Crystal record: Zr3Ti3In2C2 (Pmmm)

This crystal was built from Zr3Ti3In2C2 (P-4m2; itself made from Ti3AlN by substitution) by rearranging the Ti and Zr atoms into a pattern of space group Pmmm.

Method
We optimised the atoms and lattice with plane-wave PBE in ABINIT, keeping the symmetry. We then ran LAK (VASP) on the result. For comparison we relaxed it with the machine-learned potential SevenNet-l3i5.

Computing times, on virtual CPUs of a shared server
Method | k-points | One run
PBE (ABINIT) | 7×7×4 | 3.7 min on 16 CPUs
LAK (VASP) | 7×7×4 | not given
SevenNet-l3i5 | n/a | under 1 s on 1 CPU
One run is the wall time to compute the 10-atom cell from scratch, at fixed geometry with those k-points, plus any analysis of its bands, orbitals and charges, which differs between methods.

The density of states is a broadened average over interpolated bands, and can be 20% or more from the value at the Fermi level itself. The formation energy's elemental references include diamond-cubic C.

Properties
Formation energy (eV/atom): PBE gives −0.572, SevenNet-l3i5 gives −0.603
Volume per atom (Å³): PBE gives 17.27, SevenNet-l3i5 gives 17.13
Bulk modulus (GPa): SevenNet-l3i5 gives 139
Density of states at E_F (states/eV per atom): PBE gives 0.75, LAK gives 0.67

It has no band gap in PBE, and the states at the Fermi level are mainly Ti d and Zr d.

Stability
At 0 K, SevenNet-l3i5 finds it unstable, with imaginary vibration in a supercell of 40 atoms (down to 49i cm⁻¹).

Structure
The crystal is orthorhombic, Pmmm (No. 47), with a = 4.264 Å, b = 4.574 Å, c = 8.856 Å. Its sites are C 2t (1/2, 1/2, 0.260); Ti 2r (0, 1/2, 0.263), 1h (1/2, 1/2, 1/2); Zr 2s (1/2, 0, 0.257), 1f (1/2, 1/2, 0); In 1a (0, 0, 0), 1c (0, 0, 1/2).